IrAlF6 (R-3)

The starting structure is a calculated one from the Alexandria database (agm002362264).

The geometry is from HSE06 (our DFT code, 420 eV cutoff) under symmetry constraints. Values from r2SCAN (our DFT code), the machine-learned potential PET-MAD-S 1.6 and r2SCAN+rVV10 (our DFT code) follow a separate relaxation.

Computing times, on virtual CPUs of a shared AMD EPYC server
Method | k-points | One run
HSE06 (our DFT code) | 6×6×6 | 60 s on 2 CPUs
HSE06 (VASP) | 3×3×3 | not given
r2SCAN (our DFT code) | 6×6×6 | 26 s on 1 CPU
r2SCAN+rVV10 (our DFT code) | 6×6×6 | 43 s on 1 CPU
HISS (our DFT code) | 3×3×3 | 23 s on 1 CPU
PET-MAD-S 1.6 | n/a | under 1 s on 1 CPU
One run is the wall time to compute the 8-atom cell from scratch, at fixed geometry with those k-points, plus any analysis of its bands, orbitals and charges, which differs between methods. Semilocal runs correct the energies, forces and stresses of HSE06 (VASP) for a coarse k-mesh, and a single run's time leaves them out.

Spin-orbit coupling is left out of the properties listed below, though the crystal holds Ir.

data_IrAlF6
_symmetry_space_group_name_H-M 'R-3'
_symmetry_Int_Tables_number 148
_cell_length_a 4.991
_cell_length_b 4.991
_cell_length_c 13.131
_cell_angle_alpha 90
_cell_angle_beta 90
_cell_angle_gamma 120
loop_
_atom_site_label
_atom_site_fract_x
_atom_site_fract_y
_atom_site_fract_z
F1 0.0378 0.3136 0.079
Al1 0 0 0
Ir1 0 0 0.5

Al has 6 F at 1.81 Å; Ir has 6 F at 2.00 Å.

Band gap (eV): HSE06 gives 4.46, r2SCAN gives 2.88, r2SCAN+rVV10 gives 2.95
Formation energy (eV/atom): HSE06 gives −2.590, r2SCAN gives −2.664, PET-MAD-S 1.6 gives −2.644, r2SCAN+rVV10 gives −2.693
Volume per atom (Å³): HSE06 gives 11.80, r2SCAN gives 11.30, PET-MAD-S 1.6 gives 11.27, r2SCAN+rVV10 gives 10.97
Bulk modulus (GPa): PET-MAD-S 1.6 gives 52
Harmonic-mean electron mass (m_e): r2SCAN gives 3.563, r2SCAN+rVV10 gives 4.072
Shear modulus (GPa): PET-MAD-S 1.6 gives 44

In HSE06 the gap is direct. The hybrid HISS in our DFT code disagrees on the band gap, giving 5.77 eV.

At 0 K, PBEsol in our DFT code finds no imaginary vibration at the zone centre.